Relaxed structures from a DFT study of interstitial Al in MoSi2 (P6222)

They can include metastable forms and reference structures, such as a clean host or a free molecule. Learned potentials proposed many of the starting structures, and made any amorphous part.

A periodic cell (AlMo24Si48, charge +3), relaxed in r2SCAN:
73
Lattice="0 -7.9397 -6.5772 0 -7.9397 6.5772 -9.1679 0 -6.5772" pbc="T T T"
Si -8.066 -8.633 -10.921
Mo -8.066 -9.97 -8.753
Si -5.726 -8.66 -8.736
Si -8.068 -7.349 -8.721
Mo -5.742 -6.003 -8.73
Si -8.009 -4.662 -8.704
Si -6.834 -11.868 -7.692
Si -4.596 -9.294 -6.555
Mo -2.29 -7.977 -6.55
Si -4.568 -6.686 -6.553
Si -6.897 -5.297 -6.581
Mo -4.581 -4.007 -6.551
Si -6.866 -2.713 -6.578
Si -9.156 -14.613 -6.534
Mo -6.875 -7.953 -6.532
Al -6.77 -13.569 -6.258
Si -7.081 -10.313 -6.206
Si -3.424 -11.287 -4.352
Mo -1.165 -9.963 -4.365
Si -3.444 -8.632 -4.368
Si -1.148 -7.325 -4.363
Mo -8.024 -6.01 -4.4
Mo -3.425 -5.991 -4.374
Si -5.76 -4.722 -4.45
Si -3.38 -3.363 -4.399
Si -8.001 -3.299 -4.423
Mo -5.728 -2.003 -4.402
Si -5.711 -15.275 -4.333
Mo -8.08 -13.958 -4.257
Si -5.704 -12.567 -4.282
Si -8.059 -11.351 -4.276
Mo -5.702 -9.934 -4.303
Si -8.068 -8.6 -4.308
Si -5.69 -7.325 -4.348
Si -1.169 -4.67 -4.344
Si -8.392 -4.672 -2.453
Si -5.284 -3.39 -2.524
Si -3.493 -15.279 -2.162
Mo -1.182 -13.949 -2.175
Si -3.435 -12.61 -2.159
Mo -8.028 -9.964 -2.169
Mo -3.437 -9.961 -2.158
Si -5.699 -8.617 -2.153
Si -1.143 -8.624 -2.187
Si -3.459 -7.334 -2.188
Mo -5.695 -5.972 -2.187
Si -1.155 -3.345 -2.157
Mo -3.397 -2.001 -2.182
Si -5.76 -11.295 -2.14
Si -1.258 -11.256 -2.15
Si -8.029 -7.298 -2.136
Mo -1.161 -6 -2.145
Si -3.312 -4.718 -2.136
Si -2.306 -13.243 0.03
Mo -0.004 -11.919 0.037
Si -2.293 -10.637 0.032
Si -4.582 -9.284 0.017
Si -0.088 -9.231 0.012
Mo -6.881 -8.056 0.034
Mo -2.298 -7.975 0.025
Si -4.525 -6.716 0.011
Si -0.005 -6.674 0.025
Si -2.296 -5.311 0.047
Mo -4.561 -4 0.033
Mo -0.001 -4.007 0.037
Si -2.281 -2.705 0.031
Si -0.017 -1.342 0.028
Mo -1.155 -9.954 2.218
Si -3.448 -8.612 2.212
Si -1.153 -7.336 2.214
Mo -3.438 -5.999 2.225
Si -1.2 -4.649 2.196
Si -1.1 -8.621 4.416

A periodic cell (AlMo24Si48, charge +1), relaxed in r2SCAN:
73
Lattice="0 -7.9397 -6.5772 0 -7.9397 6.5772 -9.1679 0 -6.5772" pbc="T T T"
Si -8.072 -8.625 -10.92
Mo -8.076 -9.954 -8.766
Si -5.72 -8.65 -8.735
Si -8.067 -7.347 -8.711
Mo -5.738 -6 -8.723
Si -7.999 -4.646 -8.717
Si -6.975 -12.047 -7.795
Si -4.569 -6.692 -6.55
Si -6.894 -5.289 -6.568
Si -6.855 -2.708 -6.581
Si -9.141 -14.595 -6.545
Mo -4.529 -11.912 -6.527
Si -4.581 -9.296 -6.543
Mo -6.872 -7.993 -6.533
Mo -2.294 -7.976 -6.549
Mo -9.166 -3.993 -6.544
Mo -4.591 -4.01 -6.541
Si -6.955 -10.421 -6.321
Al -6.682 -13.57 -6.221
Si -7.989 -3.271 -4.453
Si -3.426 -11.276 -4.352
Mo -1.18 -9.939 -4.366
Si -3.449 -8.627 -4.361
Si -1.144 -7.32 -4.368
Mo -8.047 -6.014 -4.413
Mo -3.421 -5.997 -4.381
Si -5.758 -4.705 -4.404
Si -3.395 -3.371 -4.378
Mo -5.711 -2.014 -4.398
Si -5.704 -15.28 -4.332
Mo -8.063 -13.959 -4.255
Si -5.697 -12.552 -4.273
Si -8.036 -11.322 -4.319
Mo -5.727 -9.941 -4.302
Si -8.063 -8.61 -4.312
Si -5.7 -7.325 -4.346
Si -1.164 -4.662 -4.338
Si -8.56 -4.566 -2.55
Si -5.336 -3.352 -2.437
Si -3.491 -15.28 -2.162
Mo -1.208 -13.961 -2.182
Si -3.44 -12.615 -2.152
Mo -8.024 -9.962 -2.165
Mo -3.444 -9.963 -2.156
Si -5.699 -8.617 -2.157
Si -1.131 -8.612 -2.174
Si -3.448 -7.329 -2.184
Mo -5.63 -6.024 -2.168
Si -1.155 -3.345 -2.155
Mo -3.399 -2.011 -2.172
Si -5.761 -11.294 -2.136
Si -1.292 -11.21 -2.133
Si -8.014 -7.275 -2.139
Mo -1.156 -6 -2.141
Si -3.332 -4.711 -2.129
Si -2.301 -13.234 0.029
Si -4.577 -9.282 0.021
Si -0.045 -9.265 0.039
Mo -6.881 -8.059 0.047
Mo -2.287 -7.985 0.035
Si -4.493 -6.72 -0.002
Si -0.006 -6.684 0.03
Si -2.303 -5.3 0.035
Si -2.281 -2.699 0.035
Si -0.013 -1.333 0.025
Mo -0.021 -11.917 0.065
Si -2.301 -10.641 0.055
Mo -1.164 -9.964 2.23
Si -3.442 -8.617 2.222
Si -1.15 -7.348 2.22
Mo -3.439 -6 2.223
Si -1.225 -4.641 2.175
Si -1.094 -8.616 4.42

A periodic cell (AlMo24Si48, charge +2, atomic moments summing to 0.8 μB), relaxed in r2SCAN:
73
Lattice="0 -7.9397 -6.5772 0 -7.9397 6.5772 -9.1679 0 -6.5772" pbc="T T T"
Si -8.06 -8.642 -10.922
Mo -8.07 -9.95 -8.747
Si -5.725 -8.662 -8.735
Si -8.065 -7.347 -8.724
Mo -5.736 -6 -8.734
Si -8.005 -4.67 -8.705
Si -6.784 -11.785 -7.661
Si -4.601 -9.311 -6.558
Mo -2.29 -7.981 -6.552
Si -4.568 -6.688 -6.555
Si -6.896 -5.296 -6.579
Mo -4.583 -4.012 -6.55
Si -6.87 -2.722 -6.569
Si -9.166 -14.615 -6.529
Mo -6.876 -7.932 -6.528
Mo -9.161 -4.006 -6.538
Al -6.784 -13.561 -6.298
Si -7.165 -10.279 -6.179
Si -3.426 -11.291 -4.357
Mo -1.165 -9.963 -4.363
Si -3.452 -8.635 -4.374
Si -1.146 -7.327 -4.364
Mo -8.036 -6 -4.394
Mo -3.423 -5.993 -4.373
Si -5.765 -4.721 -4.446
Si -3.374 -3.364 -4.401
Si -8.003 -3.316 -4.389
Mo -5.72 -2.002 -4.405
Si -5.715 -15.269 -4.337
Mo -8.067 -13.966 -4.263
Si -5.712 -12.57 -4.305
Si -8.066 -11.364 -4.272
Mo -5.713 -9.925 -4.306
Si -8.074 -8.59 -4.302
Si -5.692 -7.325 -4.349
Si -1.168 -4.673 -4.349
Si -5.264 -3.405 -2.531
Si -8.324 -4.707 -2.388
Si -3.489 -15.28 -2.164
Mo -1.174 -13.941 -2.166
Si -3.434 -12.607 -2.162
Si -1.245 -11.265 -2.165
Mo -8.034 -9.972 -2.168
Mo -3.443 -9.963 -2.164
Si -5.703 -8.622 -2.158
Si -1.146 -8.62 -2.192
Si -3.465 -7.339 -2.191
Mo -5.714 -5.989 -2.193
Mo -1.155 -6.001 -2.151
Si -1.151 -3.347 -2.157
Mo -3.384 -1.996 -2.187
Si -5.764 -11.297 -2.147
Si -8.031 -7.307 -2.132
Si -3.307 -4.728 -2.137
Si -2.309 -13.238 0.03
Mo -0.034 -11.921 0.031
Si -2.292 -10.646 0.022
Si -4.584 -9.285 0.014
Si -0.114 -9.223 0.002
Mo -6.883 -8.06 0.035
Mo -2.303 -7.971 0.022
Si -4.526 -6.71 0.008
Si -0.004 -6.669 0.024
Si -2.289 -5.31 0.047
Mo -4.52 -4.02 0.025
Si -2.276 -2.709 0.031
Si -0.016 -1.346 0.029
Mo -1.158 -9.948 2.217
Si -3.45 -8.609 2.208
Si -1.157 -7.329 2.218
Mo -3.432 -5.999 2.229
Si -1.188 -4.65 2.202
Si -1.102 -8.62 4.416

A periodic cell (AlMo24Si48, charge +2, atomic moments summing to 0.8 μB), relaxed in r2SCAN:
73
Lattice="0 -7.9397 -6.5772 0 -7.9397 6.5772 -9.1679 0 -6.5772" pbc="T T T"
Si -8.06 -8.598 -10.909
Si -8.072 -7.308 -8.755
Mo -8.053 -9.93 -8.745
Si -5.727 -8.607 -8.745
Mo -5.747 -5.967 -8.74
Si -8.01 -4.65 -8.707
Si -6.878 -10.665 -6.59
Mo -6.878 -7.952 -6.587
Si -9.136 -6.634 -6.597
Si -6.879 -2.685 -6.554
Si -6.901 -13.2 -6.5
Mo -4.607 -11.932 -6.536
Si -4.614 -9.249 -6.544
Si -4.607 -6.65 -6.535
Si -6.897 -5.272 -6.543
Mo -4.605 -3.987 -6.545
Si -9.144 -1.33 -6.49
Mo -2.358 -7.931 -6.441
Si -7.875 -9.05 -4.706
Mo -5.712 -9.969 -4.374
Mo -8.055 -5.911 -4.38
Si -5.771 -4.622 -4.359
Si -1.218 -4.646 -4.363
Si -8.013 -3.312 -4.375
Si -3.459 -3.345 -4.361
Mo -5.753 -1.997 -4.363
Si -5.714 -15.245 -4.335
Mo -8.062 -13.914 -4.339
Si -5.77 -12.574 -4.333
Si -8.06 -11.398 -4.316
Si -3.437 -11.27 -4.35
Mo -1.167 -9.93 -4.34
Si -3.514 -8.595 -4.326
Si -5.779 -7.3 -4.349
Si -1.167 -7.303 -4.314
Mo -3.492 -5.959 -4.336
Si -9.059 -7.95 -3.296
Mo -1.169 -13.881 -2.16
Mo -8.018 -9.984 -2.165
Mo -3.478 -9.943 -2.16
Si -5.763 -8.61 -2.155
Si -1.167 -8.595 -2.184
Si -3.511 -7.304 -2.162
Mo -1.175 -5.976 -2.159
Si -3.446 -4.634 -2.165
Si -8.03 -4.53 -2.181
Si -1.199 -3.411 -2.183
Si -5.77 -3.326 -2.177
Mo -3.537 -2.034 -2.159
Si -3.473 -15.243 -2.141
Si -3.445 -12.569 -2.15
Si -5.775 -11.279 -2.15
Si -1.216 -11.261 -2.142
Mo -5.734 -5.946 -2.148
Si -7.897 -6.917 -1.813
Si -0.104 -9.273 -0.053
Si -2.345 -13.225 0.036
Mo -0.024 -11.932 0.031
Si -2.326 -10.638 0.034
Si -4.613 -9.248 0.034
Mo -2.333 -7.953 -0.001
Si -4.6 -6.648 0.037
Si -2.33 -5.245 0.004
Mo -0.028 -3.975 0.032
Si -2.309 -2.672 0.045
Si -0.097 -14.581 0.111
Mo -6.866 -7.946 0.1
Si -1.345 -6.984 1.962
Mo -1.17 -9.984 2.193
Si -3.456 -8.617 2.238
Mo -3.483 -5.944 2.219
Si -1.173 -4.539 2.241
Al -1.363 -8.873 4.686

A periodic cell (AlMo24Si48, charge +1), relaxed in r2SCAN:
73
Lattice="0 -7.9397 -6.5772 0 -7.9397 6.5772 -9.1679 0 -6.5772" pbc="T T T"
Si -8.04 -8.573 -11.031
Mo -8.013 -9.945 -8.88
Si -8.01 -7.306 -8.863
Si -5.71 -8.586 -8.82
Mo -5.713 -5.938 -8.838
Si -7.989 -4.608 -8.838
Al -9.074 -6.33 -6.857
Mo -9.159 -11.947 -6.653
Si -4.554 -6.637 -6.658
Si -9.164 -14.58 -6.612
Si -6.864 -13.194 -6.634
Si -6.866 -10.58 -6.636
Si -4.571 -9.224 -6.641
Mo -6.783 -7.925 -6.624
Mo -2.275 -7.93 -6.638
Si -6.821 -5.227 -6.626
Mo -9.162 -3.878 -6.628
Si -6.849 -2.647 -6.627
Si -9.164 -1.274 -6.624
Si -9.049 -8.117 -5.512
Mo -8.014 -13.878 -4.45
Si -1.119 -7.27 -4.475
Si -5.598 -7.183 -4.477
Mo -3.436 -5.939 -4.462
Si -1.171 -4.588 -4.456
Si -5.72 -15.213 -4.442
Si -5.765 -12.539 -4.437
Si -3.385 -11.26 -4.444
Si -8.016 -11.218 -4.446
Mo -5.67 -9.94 -4.428
Mo -1.147 -9.903 -4.445
Si -3.427 -8.585 -4.445
Mo -7.976 -5.91 -4.42
Si -5.742 -4.594 -4.42
Si -7.987 -3.309 -4.443
Si -3.432 -3.319 -4.419
Mo -5.724 -1.97 -4.446
Si -7.513 -8.489 -4.081
Si -1.203 -11.286 -2.3
Mo -3.447 -9.926 -2.259
Si -1.165 -8.512 -2.327
Si -3.449 -7.26 -2.251
Mo -1.166 -5.913 -2.341
Si -7.969 -4.61 -2.26
Si -1.18 -3.293 -2.262
Si -3.478 -15.234 -2.236
Mo -1.168 -13.886 -2.228
Si -3.436 -12.551 -2.249
Si -5.739 -11.264 -2.238
Mo -7.989 -9.931 -2.212
Si -5.647 -8.565 -2.209
Si -8.056 -7.209 -2.164
Mo -5.689 -5.93 -2.23
Si -3.417 -4.607 -2.244
Si -5.741 -3.304 -2.231
Mo -3.451 -1.98 -2.245
Si -0.302 -9.591 -0.414
Si -2.306 -13.208 -0.06
Si -4.587 -9.229 -0.056
Mo -2.325 -7.938 -0.054
Si -4.574 -6.633 -0.059
Si -2.293 -5.255 -0.082
Si -2.283 -2.649 -0.064
Mo -4.581 -11.897 -0.047
Si -2.39 -10.652 -0.044
Mo -6.868 -7.922 -0.048
Mo -4.571 -3.961 -0.036
Mo -1.201 -9.953 2.135
Si -3.519 -8.62 2.135
Mo -3.454 -5.944 2.131
Si -1.128 -4.629 2.109
Si -1.444 -7.252 2.333
Si -1.113 -8.62 4.351

A periodic cell (AlMo24Si48, charge +1), relaxed in r2SCAN:
73
Lattice="0 -7.9397 -6.5772 0 -7.9397 6.5772 -9.1679 0 -6.5772" pbc="T T T"
Si -8.057 -8.661 -10.927
Mo -8.05 -9.991 -8.756
Si -5.721 -8.661 -8.758
Si -8.066 -7.38 -8.778
Mo -5.748 -6.024 -8.754
Si -8.016 -4.709 -8.719
Si -6.891 -10.724 -6.591
Si -4.614 -9.317 -6.565
Mo -6.884 -8.022 -6.592
Si -9.108 -6.69 -6.626
Si -4.599 -6.717 -6.566
Si -6.886 -5.334 -6.554
Mo -4.602 -4.04 -6.56
Si -6.871 -2.742 -6.564
Si -6.905 -13.264 -6.53
Mo -2.331 -8.014 -6.514
Mo -9.161 -4.043 -6.518
Si -9.141 -1.407 -6.522
Si -7.891 -9.055 -4.658
Si -5.715 -15.304 -4.355
Mo -8.05 -13.985 -4.364
Si -5.78 -12.631 -4.357
Si -3.446 -11.331 -4.363
Mo -5.726 -10.023 -4.393
Mo -1.162 -9.987 -4.366
Si -3.499 -8.66 -4.36
Si -5.76 -7.357 -4.375
Si -1.154 -7.377 -4.358
Mo -8.023 -5.96 -4.374
Mo -3.488 -6.036 -4.376
Si -5.758 -4.68 -4.378
Si -1.212 -4.721 -4.386
Si -7.989 -3.382 -4.376
Si -3.432 -3.407 -4.365
Mo -5.738 -2.051 -4.369
Si -8.076 -11.447 -4.329
Si -3.466 -15.294 -2.172
Mo -1.188 -13.899 -2.184
Si -3.446 -12.621 -2.166
Si -5.775 -11.339 -2.165
Mo -8.011 -10.032 -2.177
Mo -3.475 -9.996 -2.182
Si -5.753 -8.674 -2.167
Si -1.154 -8.657 -2.198
Si -3.501 -7.366 -2.185
Mo -1.17 -6.087 -2.188
Mo -5.738 -6.016 -2.168
Si -3.458 -4.704 -2.196
Si -8.033 -4.6 -2.186
Al -1.185 -3.526 -2.193
Si -5.78 -3.389 -2.186
Mo -3.515 -2.06 -2.162
Si -1.212 -11.316 -2.15
Si -7.893 -7.027 -1.898
Si -2.336 -13.283 0.008
Mo -0.025 -11.991 0.016
Si -2.325 -10.694 0.016
Si -4.61 -9.308 0.018
Si -0.091 -9.325 -0.046
Mo -2.336 -8 -0.017
Si -4.601 -6.705 0.015
Si -2.316 -5.292 -0.047
Mo -4.612 -4.053 0.022
Si -2.307 -2.763 0.038
Si -0.07 -14.634 0.06
Mo -6.88 -8.001 0.072
Si -1.319 -6.931 1.888
Mo -1.176 -10.05 2.162
Si -3.451 -8.665 2.207
Mo -3.489 -5.995 2.193
Si -1.17 -4.566 2.243
Si -0.058 -8.011 3.282
Si -1.327 -9.061 4.686

A periodic cell (AlMo24Si48, charge +3), relaxed in r2SCAN:
73
Lattice="0 -7.9397 -6.5772 0 -7.9397 6.5772 -9.1679 0 -6.5772" pbc="T T T"
Si -8.052 -8.664 -10.916
Mo -8.049 -9.996 -8.763
Si -5.717 -8.659 -8.764
Si -8.058 -7.37 -8.782
Mo -5.746 -6.018 -8.756
Si -8.022 -4.708 -8.724
Si -6.884 -10.714 -6.595
Si -4.613 -9.31 -6.564
Mo -6.874 -8 -6.605
Si -9.113 -6.688 -6.642
Si -4.598 -6.706 -6.566
Si -6.889 -5.333 -6.555
Mo -4.6 -4.042 -6.561
Si -6.871 -2.752 -6.558
Si -6.901 -13.261 -6.522
Mo -2.331 -7.989 -6.507
Mo -9.166 -4.048 -6.52
Si -9.137 -1.408 -6.488
Si -7.877 -9.014 -4.683
Si -5.714 -15.302 -4.354
Mo -8.043 -13.973 -4.361
Si -5.777 -12.629 -4.358
Si -3.447 -11.33 -4.366
Mo -5.731 -10.016 -4.389
Mo -1.171 -9.991 -4.364
Si -3.499 -8.66 -4.359
Si -5.759 -7.361 -4.375
Mo -8.061 -6.016 -4.377
Mo -3.486 -6.021 -4.371
Si -5.756 -4.685 -4.377
Si -1.205 -4.719 -4.392
Si -8.001 -3.385 -4.38
Si -3.437 -3.401 -4.365
Mo -5.742 -2.065 -4.366
Si -8.07 -11.425 -4.33
Si -1.163 -7.371 -4.348
Si -3.468 -15.3 -2.18
Mo -1.155 -13.954 -2.178
Si -3.448 -12.626 -2.17
Si -5.775 -11.336 -2.168
Si -1.209 -11.317 -2.156
Mo -8.034 -9.985 -2.17
Mo -3.478 -10.005 -2.184
Si -5.752 -8.667 -2.174
Si -1.164 -8.664 -2.205
Si -3.507 -7.369 -2.19
Mo -1.173 -6.08 -2.192
Mo -5.743 -6.016 -2.175
Si -3.455 -4.7 -2.194
Si -8.027 -4.611 -2.194
Al -1.184 -3.506 -2.208
Si -5.78 -3.392 -2.186
Mo -3.511 -2.057 -2.173
Si -7.876 -7.042 -1.859
Si -1.352 -1.098 -1.849
Si -0.088 -9.328 -0.069
Si -2.335 -13.277 0.012
Mo -0.021 -11.988 0.013
Si -2.323 -10.696 0.016
Si -4.613 -9.319 0.016
Mo -2.34 -8.023 -0.03
Si -4.601 -6.712 0.014
Si -2.324 -5.304 -0.047
Mo -4.61 -4.051 0.019
Si -2.31 -2.767 0.043
Si -0.07 -14.628 0.092
Mo -6.877 -8.023 0.082
Si -1.335 -6.987 1.875
Mo -1.146 -9.994 2.155
Si -3.455 -8.661 2.199
Mo -3.486 -6.005 2.196
Si -1.179 -4.59 2.24
Si -0.044 -8.013 3.302

A periodic cell (AlMo24Si48, charge +1), relaxed in r2SCAN:
73
Lattice="0 -7.9397 -6.5772 0 -7.9397 6.5772 -9.1679 0 -6.5772" pbc="T T T"
Si -8.066 -8.595 -10.914
Si -8.079 -7.311 -8.751
Mo -8.055 -9.928 -8.743
Si -5.73 -8.61 -8.745
Mo -5.748 -5.97 -8.738
Si -8.009 -4.65 -8.702
Si -6.879 -10.672 -6.59
Mo -6.876 -7.958 -6.59
Si -9.137 -6.639 -6.579
Si -6.878 -2.679 -6.557
Si -6.9 -13.199 -6.501
Mo -4.605 -11.931 -6.534
Si -4.612 -9.252 -6.546
Si -4.608 -6.653 -6.533
Si -6.895 -5.271 -6.543
Mo -4.608 -3.987 -6.545
Si -9.149 -1.323 -6.508
Mo -2.356 -7.939 -6.441
Si -7.872 -9.077 -4.713
Mo -5.704 -9.974 -4.376
Mo -8.042 -5.891 -4.382
Si -5.773 -4.621 -4.358
Si -1.223 -4.645 -4.359
Si -8.009 -3.309 -4.374
Si -3.457 -3.346 -4.364
Mo -5.751 -1.992 -4.364
Si -5.714 -15.245 -4.334
Mo -8.066 -13.916 -4.338
Si -5.771 -12.574 -4.332
Si -8.072 -11.408 -4.307
Si -3.432 -11.27 -4.349
Mo -1.164 -9.929 -4.343
Si -3.514 -8.595 -4.326
Si -5.781 -7.3 -4.348
Si -1.163 -7.304 -4.316
Mo -3.493 -5.964 -4.338
Si -9.015 -7.952 -3.307
Mo -1.189 -13.866 -2.164
Mo -8.009 -10.004 -2.163
Mo -3.48 -9.941 -2.16
Si -5.766 -8.612 -2.151
Si -1.165 -8.592 -2.183
Si -3.511 -7.303 -2.16
Mo -1.173 -5.979 -2.155
Si -3.442 -4.636 -2.166
Si -8.036 -4.526 -2.179
Si -1.197 -3.406 -2.18
Si -5.77 -3.326 -2.177
Mo -3.537 -2.035 -2.158
Si -3.477 -15.238 -2.138
Si -3.446 -12.568 -2.149
Si -5.776 -11.282 -2.149
Si -1.219 -11.263 -2.141
Mo -5.727 -5.945 -2.142
Si -7.902 -6.901 -1.817
Si -2.348 -13.227 0.034
Mo -0.027 -11.932 0.033
Si -2.332 -10.637 0.033
Si -0.11 -9.271 -0.048
Si -4.614 -9.242 0.033
Mo -2.33 -7.941 0.002
Si -4.598 -6.644 0.038
Si -2.326 -5.245 0.007
Mo -0.023 -3.973 0.033
Si -2.303 -2.674 0.043
Si -0.1 -14.58 0.101
Mo -6.863 -7.935 0.103
Si -1.345 -7.002 1.988
Mo -1.19 -10.001 2.192
Si -3.456 -8.621 2.236
Mo -3.485 -5.942 2.218
Si -1.174 -4.54 2.238
Al -1.365 -8.848 4.655

A periodic cell (AlMo24Si48, charge +2, atomic moments summing to 0.8 μB), relaxed in r2SCAN:
73
Lattice="0 -7.9397 -6.5772 0 -7.9397 6.5772 -9.1679 0 -6.5772" pbc="T T T"
Si -8.054 -8.662 -10.922
Mo -8.051 -9.993 -8.761
Si -5.719 -8.661 -8.762
Si -8.062 -7.375 -8.78
Mo -5.748 -6.02 -8.755
Si -8.019 -4.707 -8.721
Si -6.887 -10.719 -6.594
Si -4.615 -9.314 -6.564
Mo -6.876 -8.011 -6.601
Si -9.11 -6.691 -6.633
Si -4.598 -6.712 -6.566
Si -6.888 -5.334 -6.554
Mo -4.6 -4.041 -6.562
Si -6.87 -2.747 -6.56
Si -6.902 -13.263 -6.524
Mo -2.333 -8.001 -6.509
Mo -9.164 -4.045 -6.519
Si -9.139 -1.405 -6.505
Si -7.881 -9.032 -4.671
Si -5.715 -15.303 -4.355
Mo -8.049 -13.978 -4.361
Si -5.779 -12.629 -4.357
Si -3.447 -11.331 -4.364
Mo -5.728 -10.021 -4.389
Mo -1.166 -9.989 -4.364
Si -3.499 -8.66 -4.359
Si -5.761 -7.359 -4.374
Si -1.16 -7.373 -4.353
Mo -8.042 -5.99 -4.378
Mo -3.488 -6.028 -4.374
Si -5.757 -4.683 -4.377
Si -1.21 -4.719 -4.39
Si -7.994 -3.385 -4.378
Si -3.435 -3.402 -4.366
Mo -5.739 -2.057 -4.368
Si -8.073 -11.434 -4.33
Si -3.467 -15.297 -2.176
Mo -1.172 -13.929 -2.181
Si -3.446 -12.624 -2.168
Si -5.775 -11.337 -2.166
Si -1.211 -11.317 -2.153
Mo -8.021 -10.006 -2.172
Mo -3.477 -10.002 -2.183
Si -5.752 -8.669 -2.17
Si -1.16 -8.661 -2.202
Si -3.504 -7.367 -2.187
Mo -1.171 -6.083 -2.191
Mo -5.739 -6.015 -2.171
Si -3.457 -4.702 -2.195
Si -8.029 -4.607 -2.19
Al -1.184 -3.512 -2.201
Si -5.78 -3.391 -2.186
Mo -3.515 -2.059 -2.166
Si -7.882 -7.038 -1.879
Si -1.346 -1.105 -1.87
Si -0.089 -9.325 -0.057
Si -2.336 -13.281 0.011
Mo -0.022 -11.991 0.014
Si -2.324 -10.695 0.016
Si -4.611 -9.313 0.018
Mo -2.338 -8.012 -0.025
Si -4.6 -6.709 0.016
Si -2.321 -5.299 -0.047
Mo -4.612 -4.052 0.02
Si -2.309 -2.765 0.042
Si -0.069 -14.634 0.076
Mo -6.875 -8.013 0.079
Si -1.33 -6.962 1.882
Mo -1.161 -10.019 2.153
Si -3.451 -8.662 2.204
Mo -3.489 -5.998 2.197
Si -1.175 -4.579 2.241
Si -0.048 -8.012 3.291

A periodic cell (AlMo54Si108, charge +3), relaxed in r2SCAN:
163
Lattice="0 0 13.1544 13.7519 0 0 6.876 11.9095 0" pbc="T T T"
Mo 11.439 0.025 0.038
Si 4.614 1.306 0.012
Si 9.162 1.309 -0.001
Si 2.311 2.712 0.04
Si 6.884 2.671 -0.001
Si 11.453 2.689 0.004
Mo 13.756 3.984 0.005
Si 6.885 5.266 0.01
Si 11.459 5.282 0.009
Si 16.051 5.287 0.001
Si 9.176 6.63 0.012
Si 13.753 6.644 0.004
Mo 6.901 7.922 0.047
Si 9.187 9.223 0.01
Si 13.751 9.24 -0.001
Si 18.328 9.203 0.028
Si 11.472 10.606 0.002
Si 16.018 10.611 0.011
Mo 9.197 11.904 0.05
Si 13.699 1.335 0.079
Si 6.937 10.567 0.076
Si 3.488 0.657 2.204
Si 8.038 0.655 2.19
Si 12.617 0.652 2.216
Mo 1.151 1.992 2.194
Mo 5.742 1.986 2.193
Mo 10.312 1.994 2.196
Si 3.438 3.33 2.204
Si 8.009 3.323 2.192
Si 12.585 3.333 2.196
Si 5.759 4.621 2.189
Si 10.333 4.626 2.193
Si 14.925 4.631 2.191
Mo 8.036 5.947 2.2
Mo 3.443 5.955 2.187
Mo 12.609 5.959 2.19
Si 5.705 7.28 2.193
Si 10.306 7.285 2.194
Si 14.878 7.292 2.19
Si 8.06 8.575 2.206
Si 12.63 8.59 2.191
Si 17.202 8.584 2.198
Mo 5.731 9.925 2.195
Mo 10.329 9.918 2.196
Mo 14.896 9.927 2.191
Si 8.016 11.261 2.216
Si 12.598 11.258 2.191
Si 17.152 11.258 2.199
Si 1.144 0.65 4.347
Si 19.489 11.264 4.347
Si 5.721 0.654 4.381
Si 10.27 0.656 4.365
Mo 3.447 1.995 4.376
Mo 8.017 1.988 4.38
Mo 12.609 1.993 4.373
Si 5.752 3.324 4.38
Si 10.32 3.33 4.366
Si 14.926 3.334 4.371
Si 3.425 4.628 4.378
Si 7.999 4.619 4.382
Si 12.586 4.631 4.377
Mo 5.728 5.952 4.38
Mo 10.319 5.957 4.386
Mo 14.903 5.96 4.379
Si 8.047 7.281 4.381
Si 12.633 7.292 4.381
Si 17.207 7.288 4.377
Si 5.707 8.58 4.373
Si 10.313 8.584 4.371
Si 14.883 8.59 4.381
Mo 8.026 9.924 4.377
Mo 12.616 9.926 4.38
Mo 17.186 9.92 4.374
Si 10.362 11.257 4.37
Si 14.914 11.259 4.38
Mo 2.317 0.014 6.529
Mo 11.436 0.001 6.52
Si 13.816 1.336 6.484
Si 11.446 2.712 6.527
Si 9.181 9.195 6.536
Si 6.819 10.588 6.482
Mo 6.879 0.001 6.579
Si 4.595 1.306 6.568
Si 9.142 1.304 6.559
Si 2.306 2.691 6.566
Si 6.873 2.67 6.57
Mo 4.585 3.97 6.573
Mo 9.165 3.969 6.576
Mo 13.75 3.985 6.562
Si 6.876 5.267 6.566
Si 11.462 5.287 6.57
Si 16.048 5.28 6.559
Si 4.581 6.631 6.56
Si 9.171 6.627 6.571
Si 13.758 6.646 6.567
Mo 6.88 7.925 6.563
Mo 11.468 7.94 6.578
Mo 16.049 7.942 6.573
Si 13.761 9.24 6.571
Si 18.323 9.22 6.564
Si 11.491 10.608 6.561
Si 16.038 10.604 6.568
Si 12.444 1.025 8.436
Si 8.191 10.891 8.441
Si 14.926 4.645 8.738
Si 5.702 7.254 8.734
Mo 5.762 9.932 8.72
Si 3.454 0.649 8.759
Si 8.041 0.645 8.765
Mo 5.723 1.984 8.77
Mo 10.294 2.009 8.759
Mo 14.877 2.009 8.756
Si 3.423 3.334 8.757
Si 7.979 3.327 8.765
Si 12.589 3.43 8.785
Si 5.75 4.609 8.758
Si 10.32 4.637 8.764
Mo 8.03 5.944 8.767
Mo 12.61 5.964 8.769
Mo 17.182 5.951 8.755
Si 10.306 7.282 8.764
Si 14.889 7.297 8.76
Si 8.017 8.486 8.803
Si 12.655 8.584 8.763
Si 17.223 8.574 8.775
Mo 10.343 9.908 8.755
Mo 14.908 9.925 8.768
Si 12.593 11.265 8.765
Si 17.179 11.264 8.752
Si 13.744 0.001 9.86
Si 14.919 3.422 10.941
Al 5.713 8.464 10.931
Si 5.715 0.644 10.959
Si 10.302 0.652 10.961
Mo 3.46 2.001 10.962
Mo 8.034 1.988 10.952
Mo 12.631 2.011 10.962
Si 5.776 3.323 10.961
Si 10.332 3.337 10.967
Si 3.435 4.629 10.962
Si 8.007 4.613 10.965
Si 12.58 4.646 10.987
Mo 5.733 5.9 10.952
Mo 10.315 5.957 10.962
Mo 14.896 5.962 10.955
Si 8.04 7.269 10.997
Si 12.624 7.296 10.964
Si 17.188 7.27 10.959
Si 10.3 8.577 10.968
Si 14.855 8.585 10.96
Mo 8.032 9.934 10.969
Mo 12.598 9.923 10.953
Mo 17.142 9.926 10.966
Si 10.328 11.258 10.967
Si 14.914 11.269 10.96
Si 1.317 1.002 11.277
Si 19.315 10.873 11.285
Mo 6.877 0.003 13.147
Si 4.595 6.641 13.135
Mo 4.591 3.966 13.153
Mo 9.175 3.971 13.151
Mo 11.464 7.941 13.153
Mo 16.036 7.936 13.153
